LaY5As5P (Cm)

LaY5As5P was derived from LaY5As6 (C2/m) by replacing 16.7% of the As by P in an ordered pattern.

r2SCAN: meta-GGA DFT (VASP), gave the structure
PBEsol: plane-wave DFT (Quantum ESPRESSO), relaxed for itself
PET-MAD-S 1.6: machine-learned potential, relaxed for itself

Computing times, on virtual CPUs of a shared Intel Xeon server
Method | k-points | One run
r2SCAN (VASP) | 6×6×5 | not given
PBEsol (Quantum ESPRESSO) | 6×6×5 | 5.2 min on 8 CPUs
PET-MAD-S 1.6 | n/a | under 1 s on 1 CPU
One run is the wall time to compute the 12-atom cell from scratch, at fixed geometry with those k-points, plus any analysis of its bands, orbitals and charges, which differs between methods.

The formation energy's elemental references include orthorhombic P. The density of states is a broadened average over interpolated bands, and can be 20% or more from the value at the Fermi level itself. The k-mesh alone can make changes of about 3% in the density of states, so its trend here is hardly resolved.

Property | r2SCAN | PBEsol | PET-MAD-S 1.6
Formation energy (eV/atom) | −1.836 | −1.583 | −1.826
Volume per atom (Å³) | 25.23 | 24.25 | 25.13
Bulk modulus (GPa) | n/a | n/a | 73
Density of states within 0.4 eV of E_F (states/eV per atom) | 0.09 | 0.14 | n/a

It has no band gap in r2SCAN, and the states at the Fermi level are mainly Y d and As p.

At 0 K, PET-MAD-S 1.6 finds no imaginary vibration at the zone centre.

data_LaY5As5P
_symmetry_space_group_name_H-M 'Cm'
_symmetry_Int_Tables_number 8
_cell_length_a 7.184
_cell_length_b 12.444
_cell_length_c 7.184
_cell_angle_alpha 90
_cell_angle_beta 109.47
_cell_angle_gamma 90
loop_
_atom_site_label
_atom_site_fract_x
_atom_site_fract_y
_atom_site_fract_z
P1 0.7441 0 0.2541
As1 0.2562 0 0.746
As2 0.2554 0.1703 0.2546
As3 0.2446 0.3289 0.7451
Y1 0.5032 0 0.4978
Y2 0.0024 0.3348 0.0022
Y3 0.4974 0.3365 0.4983
La1 0.997 0 0.0017